Relaxed structures: Ni3Si

In Ni3Si, every Ni atom was replaced by Cu, Pt or Au. Each began in the structure of Ni3Si, and the atoms and the lattice relaxed within its symmetry.

Ni3Si (Pm-3m), relaxed in vdW-DF-cx (Quantum ESPRESSO):
{"group": "Pm-3m", "cell": {"a": 3.466}, "sites": [["Ni", "3c", 0, 0.5, 0.5], ["Si", "1a", 0, 0, 0]]}

Ni3Si (Pm-3m), relaxed in vdW-DF-C09 (SIESTA):
{"group": "Pm-3m", "cell": {"a": 3.469}, "sites": [["Ni", "3c", 0, 0.5, 0.5], ["Si", "1a", 0, 0, 0]]}

Cu3Si (Pm-3m), relaxed in vdW-DF-cx (Quantum ESPRESSO):
{"group": "Pm-3m", "cell": {"a": 3.593}, "sites": [["Cu", "3c", 0, 0.5, 0.5], ["Si", "1a", 0, 0, 0]]}

Cu3Si (Pm-3m), relaxed in OFR2 (VASP):
{"group": "Pm-3m", "cell": {"a": 3.588}, "sites": [["Cu", "3c", 0, 0.5, 0.5], ["Si", "1a", 0, 0, 0]]}

Cu3Si (Pm-3m), relaxed in r2SCAN+rVV10 (our DFT code):
{"group": "Pm-3m", "cell": {"a": 3.584}, "sites": [["Cu", "3c", 0, 0.5, 0.5], ["Si", "1a", 0, 0, 0]]}

Cu3Si (Pm-3m), relaxed in HSE06 (our DFT code):
{"group": "Pm-3m", "cell": {"a": 3.634}, "sites": [["Cu", "3c", 0, 0.5, 0.5], ["Si", "1a", 0, 0, 0]]}

Cu3Si (Pm-3m), relaxed in vdW-DF-C09 (SIESTA):
{"group": "Pm-3m", "cell": {"a": 3.601}, "sites": [["Cu", "3c", 0, 0.5, 0.5], ["Si", "1a", 0, 0, 0]]}

Pt3Si (Pm-3m), unstable to distortion according to a learned potential, relaxed in vdW-DF-cx (Quantum ESPRESSO):
{"group": "Pm-3m", "cell": {"a": 3.872}, "sites": [["Pt", "3c", 0, 0.5, 0.5], ["Si", "1a", 0, 0, 0]]}

Pt3Si (Pm-3m), unstable to distortion according to a learned potential, relaxed in OFR2 (VASP):
{"group": "Pm-3m", "cell": {"a": 3.871}, "sites": [["Pt", "3c", 0, 0.5, 0.5], ["Si", "1a", 0, 0, 0]]}

Pt3Si (Pm-3m), unstable to distortion according to a learned potential, relaxed in r2SCAN+rVV10 (our DFT code):
{"group": "Pm-3m", "cell": {"a": 3.868}, "sites": [["Pt", "3c", 0, 0.5, 0.5], ["Si", "1a", 0, 0, 0]]}

Pt3Si (Pm-3m), unstable to distortion according to a learned potential, relaxed in vdW-DF-C09 (SIESTA):
{"group": "Pm-3m", "cell": {"a": 3.879}, "sites": [["Pt", "3c", 0, 0.5, 0.5], ["Si", "1a", 0, 0, 0]]}

Au3Si (Pm-3m), unstable to distortion according to a learned potential, relaxed in vdW-DF-cx (Quantum ESPRESSO):
{"group": "Pm-3m", "cell": {"a": 4.069}, "sites": [["Au", "3c", 0, 0.5, 0.5], ["Si", "1a", 0, 0, 0]]}

Au3Si (Pm-3m), unstable to distortion according to a learned potential, relaxed in OFR2 (VASP):
{"group": "Pm-3m", "cell": {"a": 4.069}, "sites": [["Au", "3c", 0, 0.5, 0.5], ["Si", "1a", 0, 0, 0]]}

Au3Si (Pm-3m), unstable to distortion according to a learned potential, relaxed in r2SCAN+rVV10 (our DFT code):
{"group": "Pm-3m", "cell": {"a": 4.069}, "sites": [["Au", "3c", 0, 0.5, 0.5], ["Si", "1a", 0, 0, 0]]}

Au3Si (Pm-3m), unstable to distortion according to a learned potential, relaxed in vdW-DF-C09 (SIESTA):
{"group": "Pm-3m", "cell": {"a": 4.07}, "sites": [["Au", "3c", 0, 0.5, 0.5], ["Si", "1a", 0, 0, 0]]}

Cu3Si (Pm-3m), held on the lattice of Ni3Si, relaxed in r2SCAN (our DFT code):
{"group": "Pm-3m", "cell": {"a": 3.465}, "sites": [["Cu", "3c", 0, 0.5, 0.5], ["Si", "1a", 0, 0, 0]]}

Cu3Si (Pm-3m), held on the lattice of Ni3Si, relaxed in PBEsol (our DFT code):
{"group": "Pm-3m", "cell": {"a": 3.461}, "sites": [["Cu", "3c", 0, 0.5, 0.5], ["Si", "1a", 0, 0, 0]]}

Cu3Si (Pm-3m), held on the lattice of Ni3Si, relaxed in vdW-DF-cx (Quantum ESPRESSO):
{"group": "Pm-3m", "cell": {"a": 3.466}, "sites": [["Cu", "3c", 0, 0.5, 0.5], ["Si", "1a", 0, 0, 0]]}

Cu3Si (Pm-3m), held on the lattice of Ni3Si, relaxed in OFR2 (VASP):
{"group": "Pm-3m", "cell": {"a": 3.46}, "sites": [["Cu", "3c", 0, 0.5, 0.5], ["Si", "1a", 0, 0, 0]]}

Cu3Si (Pm-3m), held on the lattice of Ni3Si, relaxed in r2SCAN+rVV10 (our DFT code):
{"group": "Pm-3m", "cell": {"a": 3.455}, "sites": [["Cu", "3c", 0, 0.5, 0.5], ["Si", "1a", 0, 0, 0]]}

Cu3Si (Pm-3m), held on the lattice of Ni3Si, relaxed in HSE06 (our DFT code):
{"group": "Pm-3m", "cell": {"a": 3.461}, "sites": [["Cu", "3c", 0, 0.5, 0.5], ["Si", "1a", 0, 0, 0]]}

Cu3Si (Pm-3m), held on the lattice of Ni3Si, relaxed in vdW-DF-C09 (SIESTA):
{"group": "Pm-3m", "cell": {"a": 3.469}, "sites": [["Cu", "3c", 0, 0.5, 0.5], ["Si", "1a", 0, 0, 0]]}
